Relaxed structures: Ru3Co6Cu5

The amount of Ag in Ru3Co6Cu5 was varied, by putting it in place of one Ru atom (site 2 of 3) in cells of 42 and 28 atoms. In each cell the atoms and the lattice relaxed.

Ag substituting for Ru (site 2 of 3) in Ru3Co6Cu5 (P3m1), 11.1% Ag, spin-polarized, relaxed in PBEsol:
{"group": "P31m", "cell": {"a": 4.431, "c": 28.596}, "sites": [["Ag", "1a", 0, 0, 0.6765], ["Co", "1a", 0, 0, 0.1111], ["Co", "1a", 0, 0, 0.2444], ["Co", "1a", 0, 0, 0.3869], ["Co", "2b", "1/3", "2/3", 0.1112], ["Co", "2b", "1/3", "2/3", 0.2444], ["Co", "2b", "1/3", "2/3", 0.3869], ["Co", "3c", 0, 0.6649, 0.7561], ["Co", "3c", 0, 0.6667, 0.1777], ["Co", "3c", 0, 0.6671, 0.8974], ["Cu", "1a", 0, 0, 0.5331], ["Cu", "1a", 0, 0, 0.9683], ["Cu", "2b", "1/3", "2/3", 0.5325], ["Cu", "2b", "1/3", "2/3", 0.9683], ["Cu", "3c", 0, 0.6542, 0.6042], ["Cu", "3c", 0, 0.6666, 0.3157], ["Cu", "3c", 0, 0.6667, 0.0401], ["Ru", "1a", 0, 0, 0.8264], ["Ru", "2b", "1/3", "2/3", 0.6853], ["Ru", "2b", "1/3", "2/3", 0.8276], ["Ru", "3c", 0, 0.6671, 0.4558]]}

Ag substituting for Ru (site 2 of 3) in Ru3Co6Cu5 (P3m1), 11.1% Ag, spin-polarized, relaxed in r2SCAN (doubtful):
{"group": "P31m", "cell": {"a": 4.458, "c": 29.118}, "sites": [["Ag", "1a", 0, 0, 0.674], ["Co", "1a", 0, 0, 0.1118], ["Co", "1a", 0, 0, 0.244], ["Co", "1a", 0, 0, 0.3864], ["Co", "2b", "1/3", "2/3", 0.1116], ["Co", "2b", "1/3", "2/3", 0.2441], ["Co", "2b", "1/3", "2/3", 0.3865], ["Co", "3c", 0, 0.66, 0.8993], ["Co", "3c", 0, 0.6664, 0.1778], ["Co", "3c", 0, 0.6729, 0.7539], ["Cu", "1a", 0, 0, 0.5334], ["Cu", "1a", 0, 0, 0.9696], ["Cu", "2b", "1/3", "2/3", 0.5325], ["Cu", "2b", "1/3", "2/3", 0.9704], ["Cu", "3c", 0, 0.6521, 0.603], ["Cu", "3c", 0, 0.6666, 0.3151], ["Cu", "3c", 0, 0.6673, 0.0408], ["Ru", "1a", 0, 0, 0.8319], ["Ru", "2b", "1/3", "2/3", 0.6836], ["Ru", "2b", "1/3", "2/3", 0.8259], ["Ru", "3c", 0, 0.6671, 0.4568]]}

Ag substituting for Ru (site 2 of 3) in Ru3Co6Cu5 (P3m1), 16.7% Ag, spin-polarized, relaxed in PBEsol (doubtful):
28
Lattice="2.5612 0 0 -1.2806 2.2181 0 0 0 57.2762" pbc="T T T"
Cu 0 1.479 0.803
Co 1.281 0.739 2.833
Ru 0 1.479 4.84
Co 1.281 0.739 6.84
Ag 0 1.479 9.147
Cu 1.281 0.739 11.457
Cu 0 1.479 13.493
Ru 1.281 0.739 15.689
Co 0 1.479 17.659
Cu 1.281 0.739 19.694
Co 0 1.479 21.73
Co 1.281 0.739 23.636
Co 0 1.479 25.538
Cu 1.281 0.739 27.571
Cu 0 1.479 29.62
Co 1.281 0.739 31.65
Ru 0 1.479 33.666
Co 1.281 0.739 35.706
Ru 0 1.479 37.706
Cu 1.281 0.739 39.899
Cu 0 1.479 41.952
Ru 1.281 0.739 44.15
Co 0 1.479 46.119
Cu 1.281 0.739 48.154
Co 0 1.479 50.19
Co 1.281 0.739 52.095
Co 0 1.479 53.998
Cu 1.281 0.739 56.03

Ag substituting for Ru (site 2 of 3) in Ru3Co6Cu5 (P3m1), 16.7% Ag, spin-polarized, relaxed in r2SCAN (doubtful):
28
Lattice="2.5773 0 0 -1.2886 2.232 0 0 0 58.1006" pbc="T T T"
Cu 0 1.488 0.788
Co 1.289 0.744 2.84
Ru 0 1.488 4.896
Co 1.289 0.744 6.942
Ag 0 1.488 9.302
Cu 1.289 0.744 11.636
Cu 0 1.488 13.673
Ru 1.289 0.744 15.888
Co 0 1.488 17.928
Cu 1.289 0.744 20.003
Co 0 1.488 22.071
Co 1.289 0.744 23.994
Co 0 1.488 25.917
Cu 1.289 0.744 27.976
Cu 0 1.488 30.033
Co 1.289 0.744 32.09
Ru 0 1.488 34.156
Co 1.289 0.744 36.245
Ru 0 1.488 38.269
Cu 1.289 0.744 40.476
Cu 0 1.488 42.529
Ru 1.289 0.744 44.742
Co 0 1.488 46.781
Cu 1.289 0.744 48.856
Co 0 1.488 50.924
Co 1.289 0.744 52.849
Co 0 1.488 54.772
Cu 1.289 0.744 56.832
